Computed properties of Ag3Cu3SnSb (Pmm2)

The starting structure is that of Ag3Sn (Pmmn), with 1/2 of the Sn replaced by Sb and 1/2 of the Ag replaced by Cu in one ordered arrangement.

How was it computed?
The geometry is from PBEsol (VASP, 500 eV cutoff) under symmetry constraints. Values from the machine-learned potential PET-OMAD-S follow a separate relaxation.

Computing times, on virtual CPUs of a shared server
Method | k-points | One run
PBEsol (VASP) | 9×7×8 | 3.3 min on 2 CPUs
PET-OMAD-S | n/a | under 1 s on 1 CPU
One run is the wall time to compute the 8-atom cell from scratch, at fixed geometry with those k-points, plus any analysis of its bands, orbitals and charges, which differs between methods.

The density of states is a broadened average over interpolated bands, and can be 20% or more from the value at the Fermi level itself.

Where are the atoms?
The crystal is orthorhombic (Pmm2). Its primitive cell in fractional coordinates:
a, b, c = 4.458, 5.793, 5.075 Å; α, β, γ = 90°, 90°, 90°
Cu 0.5 0 0.6947
Cu 0.5 0.236 0.1559
Cu 0.5 0.764 0.1559
Ag 0 0.5 0.3104
Ag 0 0.2461 0.8412
Ag 0 0.7539 0.8412
Sn 0.5 0.5 0.6603
Sb 0 0 0.3403

What does the calculation predict?
Formation energy (eV/atom): PBEsol gives 0.066, PET-OMAD-S gives 0.071
Volume per atom (Å³): PBEsol gives 16.38, PET-OMAD-S gives 16.38
Bulk modulus (GPa): PET-OMAD-S gives 99
Density of states at E_F (states/eV per atom): PBEsol gives 0.22

It has no band gap in PBEsol.

What is known of its stability?
At 0 K, PET-OMAD-S finds no imaginary vibration in a supercell of 64 atoms. In PBEsol it is unstable against its elements.